Relaxed structures: MgZn5O6

In MgZn5O6, one O atom in 18 (site 2 of 6) was replaced by N, F or P. All runs used one cell of 36 atoms, in which the atoms and the lattice relaxed.

N substituting for O (site 2 of 6) in MgZn5O6 (P3m1), 1 in 18, relaxed in PBE (VASP):
{"group": "P31m", "cell": {"a": 5.687, "c": 15.881}, "sites": [["Mg", "1a", 0, 0, 0.3351], ["Mg", "2b", "1/3", "2/3", 0.3354], ["N", "1a", 0, 0, 0.8739], ["O", "1a", 0, 0, 0.2094], ["O", "1a", 0, 0, 0.5394], ["O", "2b", "1/3", "2/3", 0.2096], ["O", "2b", "1/3", "2/3", 0.5384], ["O", "2b", "1/3", "2/3", 0.8721], ["O", "3c", 0, 0.6647, 0.7056], ["O", "3c", 0, 0.6655, 0.0415], ["O", "3c", 0, 0.6669, 0.372], ["Zn", "1a", 0, 0, 0.6665], ["Zn", "1a", 0, 0, 0.9969], ["Zn", "2b", "1/3", "2/3", 0.0003], ["Zn", "2b", "1/3", "2/3", 0.6652], ["Zn", "3c", 0, 0.6667, 0.1679], ["Zn", "3c", 0, 0.6673, 0.4982], ["Zn", "3c", 0, 0.6754, 0.8332]]}

F substituting for O (site 2 of 6) in MgZn5O6 (P3m1), 1 in 18, relaxed in PBE (VASP):
{"group": "P31m", "cell": {"a": 5.729, "c": 15.946}, "sites": [["F", "1a", 0, 0, 0.8733], ["Mg", "1a", 0, 0, 0.3344], ["Mg", "2b", "1/3", "2/3", 0.3362], ["O", "1a", 0, 0, 0.2082], ["O", "1a", 0, 0, 0.538], ["O", "2b", "1/3", "2/3", 0.2103], ["O", "2b", "1/3", "2/3", 0.536], ["O", "2b", "1/3", "2/3", 0.8756], ["O", "3c", 0, 0.665, 0.0422], ["O", "3c", 0, 0.6661, 0.7048], ["O", "3c", 0, 0.6676, 0.3707], ["Zn", "1a", 0, 0, 0.0165], ["Zn", "1a", 0, 0, 0.6641], ["Zn", "2b", "1/3", "2/3", 0.0035], ["Zn", "2b", "1/3", "2/3", 0.6612], ["Zn", "3c", 0, 0.6361, 0.8277], ["Zn", "3c", 0, 0.6638, 0.1705], ["Zn", "3c", 0, 0.6683, 0.4968]]}

P substituting for O (site 2 of 6) in MgZn5O6 (P3m1), 1 in 18, spin-polarized, relaxed in PBE (VASP):
{"group": "P31m", "cell": {"a": 5.741, "c": 16.098}, "sites": [["Mg", "1a", 0, 0, 0.3335], ["Mg", "2b", "1/3", "2/3", 0.3382], ["O", "1a", 0, 0, 0.2092], ["O", "1a", 0, 0, 0.5406], ["O", "2b", "1/3", "2/3", 0.2145], ["O", "2b", "1/3", "2/3", 0.5325], ["O", "2b", "1/3", "2/3", 0.8736], ["O", "3c", 0, 0.6565, 0.0482], ["O", "3c", 0, 0.6569, 0.6988], ["O", "3c", 0, 0.6697, 0.372], ["P", "1a", 0, 0, 0.8769], ["Zn", "1a", 0, 0, 0.0184], ["Zn", "1a", 0, 0, 0.6677], ["Zn", "2b", "1/3", "2/3", 0.0032], ["Zn", "2b", "1/3", "2/3", 0.6563], ["Zn", "3c", 0, 0.631, 0.8237], ["Zn", "3c", 0, 0.6606, 0.1727], ["Zn", "3c", 0, 0.6724, 0.4963]]}
